Relaxed structures: TaIr3Al2

In TaIr3Al2, a fraction x of the Ta atoms was replaced by V. Every composition used one cell of 12 atoms with 2 of these sites, and the atoms and the lattice relaxed.

TaIr3Al2 (P4/mmm), relaxed in AM05 (VASP):
{"group": "P4/mmm", "cell": {"a": 2.902, "c": 9.999}, "sites": [["Al", "2g", 0, 0, 0.3438], ["Ir", "1d", 0.5, 0.5, 0.5], ["Ir", "2h", 0.5, 0.5, 0.1891], ["Ta", "1a", 0, 0, 0]]}

TaIr3Al2 (P4/mmm), relaxed in SOGGA (VASP):
{"group": "P4/mmm", "cell": {"a": 2.901, "c": 9.99}, "sites": [["Al", "2g", 0, 0, 0.3439], ["Ir", "1d", 0.5, 0.5, 0.5], ["Ir", "2h", 0.5, 0.5, 0.1893], ["Ta", "1a", 0, 0, 0]]}

TaIr3Al2 (P4/mmm), relaxed in r2SCAN+D3(BJ)-ATM (our DFT code):
{"group": "P4/mmm", "cell": {"a": 2.909, "c": 9.998}, "sites": [["Al", "2g", 0, 0, 0.3442], ["Ir", "1d", 0.5, 0.5, 0.5], ["Ir", "2h", 0.5, 0.5, 0.1907], ["Ta", "1a", 0, 0, 0]]}

TaIr3Al2 (P4/mmm), relaxed in HISS (our DFT code):
{"group": "P4/mmm", "cell": {"a": 2.9, "c": 9.94}, "sites": [["Al", "2g", 0, 0, 0.3445], ["Ir", "1d", 0.5, 0.5, 0.5], ["Ir", "2h", 0.5, 0.5, 0.192], ["Ta", "1a", 0, 0, 0]]}

TaVIr6Al4 (I4/mmm), relaxed in AM05 (VASP):
{"group": "I4/mmm", "cell": {"a": 4.069, "c": 19.899}, "sites": [["Al", "4e", 0, 0, 0.1704], ["Al", "4e", 0, 0, 0.329], ["Ir", "4d", 0, 0.5, 0.25], ["Ir", "8g", 0, 0.5, 0.0917], ["Ta", "2b", 0, 0, 0.5], ["V", "2a", 0, 0, 0]]}

TaVIr6Al4 (I4/mmm), relaxed in SOGGA (VASP):
{"group": "I4/mmm", "cell": {"a": 4.066, "c": 19.881}, "sites": [["Al", "4e", 0, 0, 0.1705], ["Al", "4e", 0, 0, 0.329], ["Ir", "4d", 0, 0.5, 0.25], ["Ir", "8g", 0, 0.5, 0.0917], ["Ta", "2b", 0, 0, 0.5], ["V", "2a", 0, 0, 0]]}

TaVIr6Al4 (I4/mmm), relaxed in r2SCAN+D3(BJ)-ATM (our DFT code):
{"group": "I4/mmm", "cell": {"a": 4.079, "c": 19.883}, "sites": [["Al", "4e", 0, 0, 0.1706], ["Al", "4e", 0, 0, 0.3289], ["Ir", "4d", 0, 0.5, 0.25], ["Ir", "8g", 0, 0.5, 0.0926], ["Ta", "2b", 0, 0, 0.5], ["V", "2a", 0, 0, 0]]}

TaVIr6Al4 (I4/mmm), relaxed in HSE06 (our DFT code):
{"group": "I4/mmm", "cell": {"a": 4.075, "c": 19.898}, "sites": [["Al", "4e", 0, 0, 0.1705], ["Al", "4e", 0, 0, 0.3291], ["Ir", "4d", 0, 0.5, 0.25], ["Ir", "8g", 0, 0.5, 0.0934], ["Ta", "2b", 0, 0, 0.5], ["V", "2a", 0, 0, 0]]}

TaVIr6Al4 (I4/mmm), relaxed in HISS (our DFT code):
{"group": "I4/mmm", "cell": {"a": 4.07, "c": 19.769}, "sites": [["Al", "4e", 0, 0, 0.1707], ["Al", "4e", 0, 0, 0.329], ["Ir", "4d", 0, 0.5, 0.25], ["Ir", "8g", 0, 0.5, 0.094], ["Ta", "2b", 0, 0, 0.5], ["V", "2a", 0, 0, 0]]}

TaVIr6Al4 (I4/mmm), relaxed in LDA (SIESTA):
{"group": "I4/mmm", "cell": {"a": 4.052, "c": 19.794}, "sites": [["Al", "4e", 0, 0, 0.1704], ["Al", "4e", 0, 0, 0.3291], ["Ir", "4d", 0, 0.5, 0.25], ["Ir", "8g", 0, 0.5, 0.0915], ["Ta", "2b", 0, 0, 0.5], ["V", "2a", 0, 0, 0]]}

VIr3Al2 (P4/mmm), relaxed in r2SCAN (our DFT code):
{"group": "P4/mmm", "cell": {"a": 2.869, "c": 9.858}, "sites": [["Al", "2g", 0, 0, 0.3387], ["Ir", "1d", 0.5, 0.5, 0.5], ["Ir", "2h", 0.5, 0.5, 0.1778], ["V", "1a", 0, 0, 0]]}

VIr3Al2 (P4/mmm), relaxed in PBEsol (our DFT code):
{"group": "P4/mmm", "cell": {"a": 2.854, "c": 9.884}, "sites": [["Al", "2g", 0, 0, 0.3383], ["Ir", "1d", 0.5, 0.5, 0.5], ["Ir", "2h", 0.5, 0.5, 0.1757], ["V", "1a", 0, 0, 0]]}

VIr3Al2 (P4/mmm), relaxed in AM05 (VASP):
{"group": "P4/mmm", "cell": {"a": 2.852, "c": 9.87}, "sites": [["Al", "2g", 0, 0, 0.3383], ["Ir", "1d", 0.5, 0.5, 0.5], ["Ir", "2h", 0.5, 0.5, 0.1755], ["V", "1a", 0, 0, 0]]}

VIr3Al2 (P4/mmm), relaxed in r2SCAN+D3(BJ)-ATM (our DFT code):
{"group": "P4/mmm", "cell": {"a": 2.862, "c": 9.836}, "sites": [["Al", "2g", 0, 0, 0.3387], ["Ir", "1d", 0.5, 0.5, 0.5], ["Ir", "2h", 0.5, 0.5, 0.1779], ["V", "1a", 0, 0, 0]]}

VIr3Al2 (P4/mmm), relaxed in HSE06 (our DFT code):
{"group": "P4/mmm", "cell": {"a": 2.858, "c": 9.824}, "sites": [["Al", "2g", 0, 0, 0.3387], ["Ir", "1d", 0.5, 0.5, 0.5], ["Ir", "2h", 0.5, 0.5, 0.1789], ["V", "1a", 0, 0, 0]]}

VIr3Al2 (P4/mmm), relaxed in HISS (our DFT code):
{"group": "P4/mmm", "cell": {"a": 2.854, "c": 9.738}, "sites": [["Al", "2g", 0, 0, 0.3389], ["Ir", "1d", 0.5, 0.5, 0.5], ["Ir", "2h", 0.5, 0.5, 0.1806], ["V", "1a", 0, 0, 0]]}
